Nb3BC3 (Imm2)

Nb3BC3 was derived from V3B4 (Immm) by replacing 75% of the B by C in an ordered pattern, then replacing V by Nb.

How was it computed?
The geometry is from r2SCAN (500 eV cutoff) under symmetry constraints. Values from the hybrid HSE06, PBEsol and the machine-learned potential PET-OMat-S follow a separate relaxation.

Computing times, on virtual CPUs of a shared AMD EPYC server
Method | k-points | One run
r2SCAN | 12×12×12 | 2.1 min on 1 CPU
PBEsol | 12×12×12 | 67 s on 1 CPU
r2SCAN+SOC | 12×12×12 | 2.2 min on 2 CPUs
HSE06 | 10×10×10 | 67 s on 8 CPUs
PET-OMat-S | n/a | under 1 s on 1 CPU
One run is the wall time to compute the 7-atom cell from scratch, at fixed geometry with those k-points, plus any analysis of its bands, orbitals and charges, which differs between methods.

The cell's proportions changed by 32% as it relaxed. The formation energy's elemental references include diamond-cubic C. HSE06 tends to make a metal's bands too wide and its moments too large, so a GGA is often nearer to measurement. The density of states is a broadened average over interpolated bands, and can be 20% or more from the value at the Fermi level itself.

Where are the atoms?
Orthorhombic, Imm2 (No. 44), with a = 3.000 Å, b = 3.094 Å, c = 16.001 Å
C 2a (0, 0, 0.5375), 2b (0, 1/2, 0.1902), 2b (1/2, 0, 0.3811)
B 2a (0, 0, 0.4308)
Nb 2a (0, 0, 0.9919), 2b (0, 1/2, 0.3177), 2b (1/2, 0, 0.1508)

What does the calculation predict?
Property | r2SCAN | HSE06 | PBEsol | PET-OMat-S
Formation energy (eV/atom) | −0.248 | −0.252 | −0.237 | −0.133
Volume per atom (Å³) | 10.61 | 10.42 | 10.36 | 10.78
Bulk modulus (GPa) | n/a | n/a | n/a | 270
Density of states at E_F (states/eV per atom) | 0.36 | 0.29 | 0.34 | n/a

It has no band gap in r2SCAN, and the states at the Fermi level are mainly Nb d. It has none in HSE06 either.

What is known of its stability?
At 0 K, PET-OMat-S finds no imaginary vibration in a supercell of 28 atoms.